Relaxed structures: BaSrTi2O6

The amount of F in BaSrTi2O6 was varied, by putting it in place of one O atom (6-fold site) in cells of 20 and 10 atoms. In each cell the atoms and the lattice relaxed.

F substituting for O (6-fold site) in BaSrTi2O6 (R3m), 8.33% F, spin-polarized, relaxed in PBE (VASP):
20
Lattice="2.8687 -4.9134 0.0497 5.6895 -0.0277 0.0497 -2.755 -1.6665 9.2394" pbc="T T T"
Sr 2.869 -4.914 0.089
O 5.714 -4.927 0.115
O 1.434 -2.457 0.065
O 4.279 -2.471 0.09
Ti 5.675 -3.276 1.228
O 1.436 -4.086 2.397
O 4.28 -4.116 2.426
O 0.015 -1.621 2.377
Ba 2.845 -1.642 2.372
Ti 2.762 -4.852 3.449
F 4.336 -5.761 4.735
O 1.491 -5.747 4.71
Sr 0.057 -3.29 4.684
O 2.902 -3.304 4.71
Ti 3.042 -1.756 5.969
O 0.1 -4.959 6.994
Ba 2.959 -4.966 7.047
O -1.321 -2.494 6.972
O 1.524 -2.492 6.994
Ti 0.129 -3.332 8.19

F substituting for O (6-fold site) in BaSrTi2O6 (R3m), 16.7% F, relaxed in PBE (VASP):
10
Lattice="2.8955 -4.9386 0.0752 5.7247 -0.0383 0.0752 -2.8116 1.6233 4.5919" pbc="T T T"
Sr 0.001 0 0.04
O 1.448 -2.469 0.078
F 4.31 -2.489 0.116
O 2.862 -0.019 0.078
Ti 5.863 -3.385 1.382
O -1.405 0.811 2.336
O 0.043 -1.658 2.374
Ba 2.905 -1.677 2.411
O 1.457 0.792 2.374
Ti -0.053 0.031 3.44
